Relaxed structures: Cs2CrS2

The amount of Br in Cs2CrS2 was varied, by putting it in place of one S atom in cells of 20 and 10 atoms. In each cell the atoms and the lattice relaxed.

Br substituting for S in Cs2CrS2 (Ibam), 12.5% Br, spin-polarized, relaxed in PBEsol (Quantum ESPRESSO):
20
Lattice="-3.5567 6.8299 -3.2878 -3.6856 -6.8604 -3.209 -7.2807 -0.1017 6.541" pbc="T T T"
Cr -7.47 -0.307 -5.177
S -4.865 -5.486 -3.265
S -8.428 -1.317 -3.292
Br -5.85 1.449 -3.265
Cs -4.967 -1.99 -3.233
Cr -7.595 -0.451 -1.296
Cs -2.586 -1.914 -0.201
S -13.124 -1.325 -0.039
Cs -12.014 1.953 -0.003
Cs -4.869 1.993 0.05
Cs -8.315 4.728 0.003
Cs -6.013 -4.887 0.052
S -5.954 -1.36 0.094
S -8.476 1.216 0.08
Cs -9.825 -2.242 0.303
Cr -7.232 -0.074 1.662
S -8.517 -1.316 3.307
S -6.017 1.158 3.259
Cs -9.602 2.022 3.281
Cr -7.198 -0.032 4.912

Br substituting for S in Cs2CrS2 (Ibam), 25% Br, spin-polarized, relaxed in PBEsol (Quantum ESPRESSO):
10
Lattice="0 0 6.7362 7.2896 0.1673 0 -3.4873 6.8077 -3.3681" pbc="T T T"
Cr 3.591 6.711 -1.9
S 6.079 1.491 0
Cs 2.417 2.081 0
Cs -1.164 4.833 0
S 2.63 5.721 0
Cr 3.591 6.711 1.9
Br 1.532 1.512 3.368
Cs 5.088 2.246 3.368
Cs 1.161 4.972 3.368
S -2.109 5.572 3.368
